Orthorhombic Ag2NiGaF7 from first principles

The starting structure is that of Ag2NiInF7 (Imma), with In replaced by Ga.

Method
VASP relaxed the atoms and the lattice in PBE+U, with PBE PAW potentials (F, Ni_pv, Ga_d, Ag), a 520 eV cutoff, Gaussian smearing of 0.05 eV, U = 6.2 eV on Ni d and 4×4×4 k-points along the computed cell's own vectors. r2SCAN was run once at that geometry, with no U, from the same starting spins. The spins are collinear and spin–orbit coupling is left out, so no moment has an orbital part. An atom's moment is the part within a sphere round it, so the atoms' moments needn't add up to the cell's. In a test, such moments on V to Ni lay typically 0.2 to 0.4 μB from measured ordered moments. In a test, a search of spin orders like the one below ended with antiparallel spins for three in four known antiferromagnets, and with parallel ones for seven in eight ferromagnets.

Computing times, on virtual CPUs of a shared Intel Xeon server
Method | k-points | Work | Runs | Total CPU time
PBE+U (VASP) | 4×4×4 | 1 cell of 22 atoms, relaxed | 5 | 4.8 h
r2SCAN (VASP) | 4×4×4 | 1 cell of 22 atoms, fixed geometry | 1 | 2.4 h
A total includes any relaxation, mostly from another method's geometry, and further runs for band edges, spin states, other properties or references, whose cells and meshes can differ.

The PBE+U formation energy is against the pure elements, each relaxed by the same method but with no U on Ni. It includes the fitted corrections of Wang et al. (2021) that the Materials Project uses: −0.462 eV for each F and −2.541 eV for each Ni. In a test on known compounds, such values lay typically 0.05 eV per atom from measured enthalpies, and over 0.18 in one case of ten. It doesn't show whether the crystal is stable against other compounds.

Structure
The crystal is orthorhombic (Imma). Its 22-atom cell in fractional coordinates:
a, b, c = 7.486, 7.486, 7.486 Å; α, β, γ = 120.97°, 91.99°, 116.79°
F 0.3081 0.7167 0.5914
F 0.6253 0.7167 0.9086
F 0.0413 0.6174 0.8037
F 0.3138 0.2376 0.6963
F 0.3138 0.6174 0.0761
F 0.0413 0.2376 0.4239
F 0.9587 0.7624 0.5761
F 0.6862 0.3826 0.9239
F 0.6862 0.7624 0.3037
F 0.9587 0.3826 0.1963
F 0.0976 0.8476 0.25
F 0.6919 0.2833 0.4086
F 0.3747 0.2833 0.0914
F 0.9024 0.1524 0.75
Ni 0 0 0.5
Ni 0 0.5 0
Ga 0 0.5 0.5
Ga 0.5 0.5 0
Ag 0.5 0 0.5
Ag 0 0 0
Ag 0.5 0.5 0.5
Ag 0.5 0 0

Spin moments in μB, in the same order of atoms:
PBE+U: 0.00 0.00 −0.02 0.02 −0.02 0.02 0.02 −0.02 0.02 −0.02 0.00 0.00 0.00 0.00 1.84 −1.84 0.00 0.00 0.00 0.00 0.00 0.00
r2SCAN: 0.00 0.00 −0.03 0.03 −0.03 0.03 0.03 −0.03 0.03 −0.03 0.00 0.00 0.00 0.00 1.76 −1.76 0.00 0.00 0.00 0.00 0.00 0.00

Results
Property | Method and value
Net spin moment of the 22-atom cell | PBE+U gives 0.00 μB, r2SCAN gives 0.00 μB
Formation energy | PBE+U gives −2.173 eV/atom
Volume | PBE+U gives 13.68 Å³ per atom

In PBE+U the state given has antiparallel spins that cancel, and a gap at the computed k-points. Its spins started with sizes of 3 μB on Ni. The crystal was first relaxed from a start with parallel spins, and one other pattern of signs was then tried at that geometry. That lay 6 meV per atom of Ni below the first state, so it was relaxed in its turn and is the one given. The first had parallel spins, with a net moment of 4.00 μB for this cell. So small a difference leaves the true order open. The relaxation kept the symmetry of the atoms and their starting spins. Any distortions of under 0.02 Å were then averaged out.